Ga7AlN2P6 (R3m)

The starting structure is that of GaP (F-43m), with 1/8 of the Ga replaced by Al and 1/4 of the P replaced by N in one ordered arrangement.

How was it computed?
Structure relaxed by PBE in a DFT program. Relaxed separately: the machine-learned potential MACE-MPA-0 and r2SCAN.

Computing times, on virtual CPUs of a shared Intel Xeon (Granite Rapids) server
Method | k-points | One run
PBE | 8×8×8 | 4.5 min on 2 CPUs
r2SCAN | 8×8×8 | 2.1 min on 6 CPUs
MACE-MPA-0 | n/a | under 1 s on 1 CPU
One run is the wall time to compute the 16-atom cell from scratch, at fixed geometry with those k-points, plus any analysis of its bands, orbitals and charges, which differs between methods.

The formation energy's elemental references include orthorhombic P.

Where are the atoms?
The crystal is trigonal (R3m). Its primitive cell in extended XYZ format, in Å:
16
Lattice="1.8638 3.2282 0 -1.8638 3.2282 0 0 -2.1521 24.4482" pbc="T T T"
N 0 2.152 5.536
N 0 0 11.241
Al 0 4.304 6.014
P 0 0 2.653
P 0 4.304 8.376
P 0 2.152 14.152
P 0 4.304 17.384
P 0 0 20.624
P 0 2.152 23.864
Ga 0 0 0.288
Ga 0 2.152 3.55
Ga 0 0 9.263
Ga 0 2.152 11.768
Ga 0 4.304 15.012
Ga 0 0 18.253
Ga 0 2.152 21.495

Al has 3 N at 2.20 and 1 P at 2.36 Å.

What does the calculation predict?
Formation energy (eV/atom): PBE gives −0.318, MACE-MPA-0 gives −0.362, r2SCAN gives −0.424
Volume per atom (Å³): PBE gives 18.39, MACE-MPA-0 gives 18.33, r2SCAN gives 17.84
Bulk modulus (GPa): MACE-MPA-0 gives 89

It has no band gap in PBE. The tight-binding model GFN1-xTB disagrees on the volume per atom, giving 20.11 Å³.

What is known of its stability?
At 0 K, MACE-MPA-0 finds no imaginary vibration in a supercell of 64 atoms.